Relaxed structures: TaCo6Al5

In TaCo6Al5, every Al atom was replaced by Ti, Ge or Ag. Each began in the structure of TaCo6Al5, and the atoms and the lattice relaxed within its symmetry.

TaCo6Ge5 (Cmmm), spin-polarized, unstable to distortion according to a learned potential, relaxed in PBEsol (VASP):
{"group": "Cmmm", "cell": {"a": 4.153, "b": 12.529, "c": 5.601}, "sites": [["Co", "4l", 0, 0.5, 0.2588], ["Co", "8n", 0, 0.1738, 0.2478], ["Ge", "2d", 0, 0, 0.5], ["Ge", "4i", 0, 0.3391, 0], ["Ge", "4j", 0, 0.3344, 0.5], ["Ta", "2a", 0, 0, 0]]}

TaCo6Ag5 (Cmmm), spin-polarized, unstable to distortion according to a learned potential, relaxed in PBEsol (VASP):
{"group": "Cmmm", "cell": {"a": 3.823, "b": 11.459, "c": 7.391}, "sites": [["Ag", "2d", 0, 0, 0.5], ["Ag", "4i", 0, 0.3301, 0], ["Ag", "4j", 0, 0.3334, 0.5], ["Co", "4l", 0, 0.5, 0.2398], ["Co", "8n", 0, 0.1598, 0.2453], ["Ta", "2a", 0, 0, 0]]}

TaCo6Ti5 (Cmmm), held on the lattice of TaCo6Al5, relaxed in r2SCAN (VASP):
{"group": "Cmmm", "cell": {"a": 4.073, "b": 12.201, "c": 5.754}, "sites": [["Co", "4l", 0, 0.5, 0.2571], ["Co", "8n", 0, 0.1696, 0.2531], ["Ta", "2a", 0, 0, 0], ["Ti", "2d", 0, 0, 0.5], ["Ti", "4i", 0, 0.3324, 0], ["Ti", "4j", 0, 0.3337, 0.5]]}

TaCo6Ti5 (Cmmm), held on the lattice of TaCo6Al5, relaxed in PBEsol (VASP):
{"group": "Cmmm", "cell": {"a": 4.063, "b": 12.172, "c": 5.726}, "sites": [["Co", "4l", 0, 0.5, 0.2579], ["Co", "8n", 0, 0.17, 0.2535], ["Ta", "2a", 0, 0, 0], ["Ti", "2d", 0, 0, 0.5], ["Ti", "4i", 0, 0.3325, 0], ["Ti", "4j", 0, 0.3338, 0.5]]}
